Tetragonal Fe2NiO3 from first principles

The starting structure is that of FeO (Fm-3m), with 1/3 of the Fe replaced by Ni in one ordered arrangement.

Quantum ESPRESSO relaxed the cell in PBE, with GBRV 1.5 ultrasoft PBE pseudopotentials, cutoffs of 45 Ry for the orbitals and 360 Ry for the density, and Gaussian smearing of 0.1 eV. A copy was also relaxed with the machine-learned potential PET-OMat-S.

Computing times, on virtual CPUs of a shared server
Method | k-points | One run
PBE (Quantum ESPRESSO) | 11×11×11 | 2.9 min on 8 CPUs
PET-OMat-S | n/a | under 1 s on 1 CPU
One run is the wall time to compute the 6-atom cell from scratch, at fixed geometry with those k-points, plus any analysis of its bands, orbitals and charges, which differs between methods.

The density of states is a broadened average over interpolated bands, and can be 20% or more from the value at the Fermi level itself. PBE often misses the gap of magnetic compounds like this one. The spins were started parallel, and another order may lie lower.

Property | PBE | PET-OMat-S
Formation energy (eV/atom) | −0.713 | n/a
Spin moment per atom (μB) | 1.43 | n/a
Volume per atom (Å³) | 9.63 | 10.23
Bulk modulus (GPa) | n/a | 150
Density of states at E_F (states/eV per atom) | 0.81 | n/a

It has no band gap in PBE, and the states at the Fermi level are mainly Fe d and Ni d. Local-orbital PBE in the program SIESTA disagrees on the density of states at E_F, giving 0.58 states/eV per atom.

At 0 K, PET-OMat-S finds a vibration that is very soft or unstable.

The crystal is tetragonal, I4/mmm (No. 139), with a = 2.978 Å, c = 13.020 Å. Its sites are O 4e (0, 0, 0.3433), 2a (0, 0, 0); Fe 4e (0, 0, 0.1731); Ni 2b (0, 0, 1/2).